Relaxed structures: Mg2HgS2Se

In Mg2HgS2Se, one Se atom in 4 was replaced by Br, Sb or Bi. All runs used one cell of 24 atoms, in which the atoms and the lattice relaxed.

Br substituting for Se in Mg2HgS2Se (P3m1), 1 in 4, relaxed in PBEsol (VASP):
{"group": "P3m1", "cell": {"a": 8.246, "c": 10.238}, "sites": [["Br", "1a", 0, 0, 0.5597], ["Hg", "1b", "1/3", "2/3", 0.696], ["Hg", "3d", 0.3675, 0.1837, 0.6864], ["Mg", "1a", 0, 0, 0.3086], ["Mg", "1c", "2/3", "1/3", 0.0061], ["Mg", "3d", 0.001, 0.5005, 0.3141], ["Mg", "3d", 0.1659, 0.3317, 0.0023], ["S", "1b", "1/3", "2/3", 0.9396], ["S", "1c", "2/3", "1/3", 0.2463], ["S", "3d", 0.1665, 0.333, 0.2427], ["S", "3d", 0.3334, 0.1667, 0.9341], ["Se", "3d", 0.0122, 0.5061, 0.5683]]}

Sb substituting for Se in Mg2HgS2Se (P3m1), 1 in 4, spin-polarized, relaxed in PBEsol (VASP):
{"group": "P3m1", "cell": {"a": 8.205, "c": 10.23}, "sites": [["Hg", "1b", "1/3", "2/3", 0.6531], ["Hg", "3d", 0.3144, 0.1572, 0.6976], ["Mg", "1a", 0, 0, 0.2802], ["Mg", "1c", "2/3", "1/3", 0.0104], ["Mg", "3d", 0.1725, 0.3451, 0.9991], ["Mg", "3d", 0.5007, 0.0013, 0.323], ["S", "1b", "1/3", "2/3", 0.9134], ["S", "1c", "2/3", "1/3", 0.2498], ["S", "3d", 0.1712, 0.3423, 0.2399], ["S", "3d", 0.3345, 0.1672, 0.9427], ["Sb", "1a", 0, 0, 0.553], ["Se", "3d", 0.5077, 0.0154, 0.5778]]}

Bi substituting for Se in Mg2HgS2Se (P3m1), 1 in 4, spin-polarized, relaxed in PBEsol (VASP):
{"group": "P3m1", "cell": {"a": 8.205, "c": 10.271}, "sites": [["Bi", "1a", 0, 0, 0.545], ["Hg", "1b", "1/3", "2/3", 0.6467], ["Hg", "3d", 0.3145, 0.1572, 0.7021], ["Mg", "1a", 0, 0, 0.2658], ["Mg", "1c", "2/3", "1/3", 0.0128], ["Mg", "3d", 0.1741, 0.3482, 0.9987], ["Mg", "3d", 0.5011, 0.0021, 0.3249], ["S", "1b", "1/3", "2/3", 0.9101], ["S", "1c", "2/3", "1/3", 0.251], ["S", "3d", 0.172, 0.3441, 0.2392], ["S", "3d", 0.3341, 0.167, 0.9461], ["Se", "3d", 0.5088, 0.0175, 0.5785]]}
